Relaxed structures: VSnO4

In VSnO4, a fraction x of the V atoms was replaced by Hf. Every composition used one cell of 12 atoms with 2 of these sites, and the atoms and the lattice relaxed.

VSnO4 (Cmmm), spin-polarized, relaxed in HSE06 (our DFT code):
{"group": "Cmmm", "cell": {"a": 6.456, "b": 6.506, "c": 3.089}, "sites": [["O", "4g", 0.2083, 0.5, 0], ["O", "4j", 0, 0.1856, 0.5], ["Sn", "2c", 0, 0.5, 0.5], ["V", "2a", 0, 0, 0]]}

VSnO4 (Cmmm), spin-polarized, relaxed in PBEsol+U (VASP):
{"group": "Cmmm", "cell": {"a": 6.507, "b": 6.535, "c": 3.119}, "sites": [["O", "4g", 0.2074, 0.5, 0], ["O", "4j", 0, 0.1856, 0.5], ["Sn", "2c", 0, 0.5, 0.5], ["V", "2a", 0, 0, 0]]}

VSnO4 (Cmmm), spin-polarized, relaxed in vdW-DF2 (VASP):
{"group": "Cmmm", "cell": {"a": 6.644, "b": 6.696, "c": 3.191}, "sites": [["O", "4g", 0.2096, 0.5, 0], ["O", "4j", 0, 0.1846, 0.5], ["Sn", "2c", 0, 0.5, 0.5], ["V", "2a", 0, 0, 0]]}

VSnO4 (Cmmm), spin-polarized, relaxed in r2SCAN+rVV10 (our DFT code):
{"group": "Cmmm", "cell": {"a": 6.459, "b": 6.502, "c": 3.101}, "sites": [["O", "4g", 0.2083, 0.5, 0], ["O", "4j", 0, 0.1861, 0.5], ["Sn", "2c", 0, 0.5, 0.5], ["V", "2a", 0, 0, 0]]}

VSnO4 (Cmmm), spin-polarized, relaxed in HISS (our DFT code):
{"group": "Cmmm", "cell": {"a": 6.414, "b": 6.471, "c": 3.072}, "sites": [["O", "4g", 0.2078, 0.5, 0], ["O", "4j", 0, 0.1863, 0.5], ["Sn", "2c", 0, 0.5, 0.5], ["V", "2a", 0, 0, 0]]}

HfVSn2O8 (Immm), spin-polarized, relaxed in PBEsol (our DFT code):
{"group": "Immm", "cell": {"a": 6.259, "b": 6.683, "c": 6.697}, "sites": [["Hf", "2a", 0, 0, 0], ["O", "4i", 0, 0, 0.3031], ["O", "4j", 0, 0.5, 0.2054], ["O", "8n", 0.2357, 0.3103, 0.5], ["Sn", "4f", 0.2486, 0, 0.5], ["V", "2b", 0, 0.5, 0.5]]}

HfVSn2O8 (Immm), spin-polarized, relaxed in r2SCAN (our DFT code):
{"group": "Immm", "cell": {"a": 6.282, "b": 6.669, "c": 6.683}, "sites": [["Hf", "2a", 0, 0, 0], ["O", "4i", 0, 0, 0.304], ["O", "4j", 0, 0.5, 0.2047], ["O", "8n", 0.2371, 0.3089, 0.5], ["Sn", "4f", 0.2482, 0, 0.5], ["V", "2b", 0, 0.5, 0.5]]}

HfVSn2O8 (Immm), spin-polarized, relaxed in PBEsol+U (VASP):
{"group": "Immm", "cell": {"a": 6.294, "b": 6.67, "c": 6.691}, "sites": [["Hf", "2a", 0, 0, 0], ["O", "4i", 0, 0, 0.3029], ["O", "4j", 0, 0.5, 0.2046], ["O", "8n", 0.2392, 0.3099, 0.5], ["Sn", "4f", 0.2481, 0, 0.5], ["V", "2b", 0, 0.5, 0.5]]}

HfVSn2O8 (Immm), spin-polarized, relaxed in vdW-DF2 (VASP):
{"group": "Immm", "cell": {"a": 6.445, "b": 6.839, "c": 6.845}, "sites": [["Hf", "2a", 0, 0, 0], ["O", "4i", 0, 0, 0.3023], ["O", "4j", 0, 0.5, 0.2065], ["O", "8n", 0.2389, 0.3108, 0.5], ["Sn", "4f", 0.2478, 0, 0.5], ["V", "2b", 0, 0.5, 0.5]]}

HfVSn2O8 (Immm), spin-polarized, relaxed in r2SCAN+rVV10 (our DFT code):
{"group": "Immm", "cell": {"a": 6.275, "b": 6.649, "c": 6.665}, "sites": [["Hf", "2a", 0, 0, 0], ["O", "4i", 0, 0, 0.304], ["O", "4j", 0, 0.5, 0.205], ["O", "8n", 0.2371, 0.3087, 0.5], ["Sn", "4f", 0.2483, 0, 0.5], ["V", "2b", 0, 0.5, 0.5]]}

HfVSn2O8 (Immm), spin-polarized, relaxed in HISS (our DFT code):
{"group": "Immm", "cell": {"a": 6.242, "b": 6.612, "c": 6.631}, "sites": [["Hf", "2a", 0, 0, 0], ["O", "4i", 0, 0, 0.3053], ["O", "4j", 0, 0.5, 0.2035], ["O", "8n", 0.2354, 0.3089, 0.5], ["Sn", "4f", 0.2481, 0, 0.5], ["V", "2b", 0, 0.5, 0.5]]}

HfSnO4 (Cmmm), relaxed in HSE06 (our DFT code):
{"group": "Cmmm", "cell": {"a": 6.773, "b": 6.827, "c": 3.199}, "sites": [["Hf", "2a", 0, 0, 0], ["O", "4h", 0.1958, 0, 0.5], ["O", "4i", 0, 0.307, 0], ["Sn", "2c", 0, 0.5, 0.5]]}

HfSnO4 (Cmmm), relaxed in PBEsol+U (VASP):
{"group": "Cmmm", "cell": {"a": 6.771, "b": 6.822, "c": 3.194}, "sites": [["Hf", "2a", 0, 0, 0], ["O", "4h", 0.194, 0, 0.5], ["O", "4i", 0, 0.3047, 0], ["Sn", "2c", 0, 0.5, 0.5]]}

HfSnO4 (Cmmm), relaxed in vdW-DF2 (VASP):
{"group": "Cmmm", "cell": {"a": 6.936, "b": 6.988, "c": 3.279}, "sites": [["Hf", "2a", 0, 0, 0], ["O", "4h", 0.1931, 0, 0.5], ["O", "4i", 0, 0.3043, 0], ["Sn", "2c", 0, 0.5, 0.5]]}

HfSnO4 (Cmmm), relaxed in HISS (our DFT code):
{"group": "Cmmm", "cell": {"a": 6.735, "b": 6.789, "c": 3.188}, "sites": [["Hf", "2a", 0, 0, 0], ["O", "4h", 0.1967, 0, 0.5], ["O", "4i", 0, 0.3077, 0], ["Sn", "2c", 0, 0.5, 0.5]]}
